Tetragonal Cu4PAs from first principles

Cu4PAs was built from Cu4SbAs (P4mm; itself made from Cu2Sb by substitution) by replacing Sb by P.

VASP relaxed the cell in PBEsol, with PBE PAW potentials (P, Cu, As), a 500 eV cutoff, Gaussian smearing of 0.1 eV. A copy was also relaxed with the machine-learned potential MACE-MPA-0.

Computing times, on virtual CPUs of a shared server
Method | k-points | One run
PBEsol (VASP) | 9×9×6 | 2 min on 1 CPU
MACE-MPA-0 | n/a | under 1 s on 1 CPU
One run is the wall time to compute the 6-atom cell from scratch, at fixed geometry with those k-points, plus any analysis of its bands, orbitals and charges, which differs between methods.

The density of states is a broadened average over interpolated bands, and can be 20% or more from the value at the Fermi level itself. The formation energy's elemental references include orthorhombic P.

data_Cu4PAs
_symmetry_space_group_name_H-M 'P4mm'
_symmetry_Int_Tables_number 99
_cell_length_a 3.694
_cell_length_b 3.694
_cell_length_c 5.776
_cell_angle_alpha 90
_cell_angle_beta 90
_cell_angle_gamma 90
loop_
_atom_site_label
_atom_site_fract_x
_atom_site_fract_y
_atom_site_fract_z
Cu1 0 0.5 0.9906
Cu2 0.5 0.5 0.3201
Cu3 0 0 0.6931
As1 0 0 0.2856
P1 0.5 0.5 0.72

Formation energy (eV/atom): PBEsol gives −0.018, MACE-MPA-0 gives 0.017
Volume per atom (Å³): PBEsol gives 13.13, MACE-MPA-0 gives 13.83
Bulk modulus (GPa): MACE-MPA-0 gives 120
Density of states at E_F (states/eV per atom): PBEsol gives 0.32

It has no band gap in PBEsol.

At 0 K, MACE-MPA-0 finds no imaginary vibration in a supercell of 48 atoms.